Relaxed structures: BaLaPSe

In BaLaPSe, a fraction x of the P atoms was replaced by As. Every composition used one cell of 12 atoms with 3 of these sites, and the atoms and the lattice relaxed.

BaLaPSe (R3m), relaxed in B3PW91 (VASP):
{"group": "R3m", "cell": {"a": 4.441, "c": 22.442}, "sites": [["Ba", "3a", 0, 0, 0.9998], ["La", "3a", 0, 0, 0.4901], ["P", "3a", 0, 0, 0.7564], ["Se", "3a", 0, 0, 0.2388]]}

Ba3La3AsP2Se3 (Cm), relaxed in PBEsol (our DFT code):
{"group": "Cm", "cell": {"a": 7.632, "b": 13.219, "c": 7.813, "beta": 109.01}, "sites": [["As", "2a", 0.2449, 0, 0.7348], ["Ba", "2a", 0.4975, 0.5, 0.0034], ["Ba", "4b", 0.0029, 0.3315, 0.0032], ["La", "2a", 0.013, 0.5, 0.5261], ["La", "4b", 0.0066, 0.1688, 0.5263], ["P", "4b", 0.2431, 0.3332, 0.7294], ["Se", "2a", 0.2616, 0.5, 0.284], ["Se", "4b", 0.2612, 0.1658, 0.284]]}

Ba3La3AsP2Se3 (Cm), relaxed in r2SCAN (our DFT code):
{"group": "Cm", "cell": {"a": 7.744, "b": 13.412, "c": 7.933, "beta": 108.99}, "sites": [["As", "2a", 0.2552, 0.5, 0.2655], ["Ba", "2a", 0.0023, 0, 0.9973], ["Ba", "4b", 0.4976, 0.1683, 0.9977], ["La", "2a", 0.4866, 0, 0.4727], ["La", "4b", 0.4929, 0.3312, 0.4723], ["P", "4b", 0.2569, 0.1667, 0.2706], ["Se", "2a", 0.2387, 0, 0.7164], ["Se", "4b", 0.2389, 0.334, 0.7164]]}

Ba3La3AsP2Se3 (Cm), relaxed in B3PW91 (VASP):
{"group": "Cm", "cell": {"a": 7.727, "b": 13.384, "c": 7.928, "beta": 108.96}, "sites": [["As", "2a", 0.2551, 0.5, 0.2652], ["Ba", "2a", 0.0026, 0, 0.9979], ["Ba", "4b", 0.4977, 0.1683, 0.9982], ["La", "2a", 0.4863, 0, 0.4723], ["La", "4b", 0.4929, 0.3311, 0.472], ["P", "4b", 0.2568, 0.1667, 0.2705], ["Se", "2a", 0.2386, 0, 0.7164], ["Se", "4b", 0.2389, 0.334, 0.7164]]}

Ba3La3As2PSe3 (Cm), relaxed in PBEsol (our DFT code):
{"group": "Cm", "cell": {"a": 7.666, "b": 13.277, "c": 7.832, "beta": 109.05}, "sites": [["As", "4b", 0.4112, 0.1666, 0.7337], ["Ba", "2a", 0.1718, 0.5, 0.0045], ["Ba", "4b", 0.1665, 0.1649, 0.0047], ["La", "2a", 0.1704, 0, 0.5244], ["La", "4b", 0.1768, 0.3355, 0.5241], ["P", "2a", 0.4094, 0.5, 0.7281], ["Se", "2a", 0.4278, 0, 0.2841], ["Se", "4b", 0.4281, 0.3325, 0.2841]]}

Ba3La3As2PSe3 (Cm), relaxed in r2SCAN (our DFT code):
{"group": "Cm", "cell": {"a": 7.777, "b": 13.47, "c": 7.952, "beta": 109.03}, "sites": [["As", "4b", 0.4111, 0.1666, 0.7334], ["Ba", "2a", 0.171, 0.5, 0.0034], ["Ba", "4b", 0.1664, 0.1651, 0.0039], ["La", "2a", 0.171, 0, 0.526], ["La", "4b", 0.1773, 0.3355, 0.5256], ["P", "2a", 0.4094, 0.5, 0.7281], ["Se", "2a", 0.4278, 0, 0.2837], ["Se", "4b", 0.4279, 0.3328, 0.2837]]}

Ba3La3As2PSe3 (Cm), relaxed in B3PW91 (VASP):
{"group": "Cm", "cell": {"a": 7.762, "b": 13.444, "c": 7.946, "beta": 109.0}, "sites": [["As", "4b", 0.4112, 0.1666, 0.7337], ["Ba", "2a", 0.1709, 0.5, 0.0028], ["Ba", "4b", 0.1662, 0.1651, 0.0034], ["La", "2a", 0.1709, 0, 0.5263], ["La", "4b", 0.1775, 0.3356, 0.5258], ["P", "2a", 0.4094, 0.5, 0.7282], ["Se", "2a", 0.4278, 0, 0.2836], ["Se", "4b", 0.428, 0.3328, 0.2837]]}

BaLaAsSe (R3m), relaxed in HSE06 (our DFT code):
{"group": "R3m", "cell": {"a": 4.496, "c": 22.572}, "sites": [["As", "3a", 0, 0, 0.2442], ["Ba", "3a", 0, 0, 0.0015], ["La", "3a", 0, 0, 0.5079], ["Se", "3a", 0, 0, 0.7613]]}

BaLaAsSe (R3m), relaxed in PBEsol (our DFT code):
{"group": "R3m", "cell": {"a": 4.445, "c": 22.259}, "sites": [["As", "3a", 0, 0, 0.7559], ["Ba", "3a", 0, 0, 0.998], ["La", "3a", 0, 0, 0.4927], ["Se", "3a", 0, 0, 0.2386]]}

BaLaAsSe (R3m), relaxed in r2SCAN (our DFT code):
{"group": "R3m", "cell": {"a": 4.509, "c": 22.605}, "sites": [["As", "3a", 0, 0, 0.7559], ["Ba", "3a", 0, 0, 0.9983], ["La", "3a", 0, 0, 0.4921], ["Se", "3a", 0, 0, 0.2387]]}

BaLaAsSe (R3m), relaxed in B3PW91 (VASP):
{"group": "R3m", "cell": {"a": 4.501, "c": 22.602}, "sites": [["As", "3a", 0, 0, 0.7559], ["Ba", "3a", 0, 0, 0.9985], ["La", "3a", 0, 0, 0.492], ["Se", "3a", 0, 0, 0.2387]]}
